Relaxed structures: NbPd3

In NbPd3, one Nb atom in 9 was replaced by V or W. All runs used one cell of 36 atoms, in which the atoms and the lattice relaxed.

NbPd3 (I4/mmm), relaxed in PBEsol:
{"group": "I4/mmm", "cell": {"a": 3.877, "c": 7.968}, "sites": [["Nb", "2a", 0, 0, 0], ["Pd", "2b", 0, 0, 0.5], ["Pd", "4d", 0, 0.5, 0.25]]}

V substituting for Nb in NbPd3 (I4/mmm), 1 in 9, spin-polarized, relaxed in PBEsol:
{"group": "I4/mmm", "cell": {"a": 11.618, "c": 7.935}, "sites": [["Nb", "8h", 0.167, 0.167, 0.5], ["Nb", "8i", 0, 0.3328, 0], ["Pd", "2b", 0, 0, 0.5], ["Pd", "4d", 0, 0.5, 0.25], ["Pd", "8h", 0.1661, 0.1661, 0], ["Pd", "8j", 0, 0.3326, 0.5], ["Pd", "16k", 0.1667, 0.3333, 0.25], ["Pd", "16n", 0, 0.1654, 0.2488], ["V", "2a", 0, 0, 0]]}

V substituting for Nb in NbPd3 (I4/mmm), 1 in 9, spin-polarized, relaxed in r2SCAN (doubtful):
{"group": "I4/mmm", "cell": {"a": 11.698, "c": 8.002}, "sites": [["Nb", "8h", 0.1675, 0.1675, 0.5], ["Nb", "8i", 0, 0.3324, 0], ["Pd", "2b", 0, 0, 0.5], ["Pd", "4d", 0, 0.5, 0.25], ["Pd", "8h", 0.1672, 0.1672, 0], ["Pd", "8j", 0, 0.3334, 0.5], ["Pd", "16k", 0.1666, 0.3334, 0.25], ["Pd", "16n", 0, 0.1662, 0.2506], ["V", "2a", 0, 0, 0]]}

W substituting for Nb in NbPd3 (I4/mmm), 1 in 9, relaxed in PBEsol:
{"group": "I4/mmm", "cell": {"a": 11.618, "c": 7.958}, "sites": [["Nb", "8h", 0.1667, 0.1667, 0.5], ["Nb", "8i", 0, 0.3339, 0], ["Pd", "2b", 0, 0, 0.5], ["Pd", "4d", 0, 0.5, 0.25], ["Pd", "8h", 0.1657, 0.1657, 0], ["Pd", "8j", 0, 0.3322, 0.5], ["Pd", "16k", 0.1666, 0.3334, 0.25], ["Pd", "16n", 0, 0.1656, 0.2482], ["W", "2a", 0, 0, 0]]}

W substituting for Nb in NbPd3 (I4/mmm), 1 in 9, relaxed in r2SCAN:
{"group": "I4/mmm", "cell": {"a": 11.685, "c": 8.02}, "sites": [["Nb", "8h", 0.1666, 0.1666, 0.5], ["Nb", "8i", 0, 0.3339, 0], ["Pd", "2b", 0, 0, 0.5], ["Pd", "4d", 0, 0.5, 0.25], ["Pd", "8h", 0.1656, 0.1656, 0], ["Pd", "8j", 0, 0.3321, 0.5], ["Pd", "16k", 0.1666, 0.3334, 0.25], ["Pd", "16n", 0, 0.1655, 0.2481], ["W", "2a", 0, 0, 0]]}
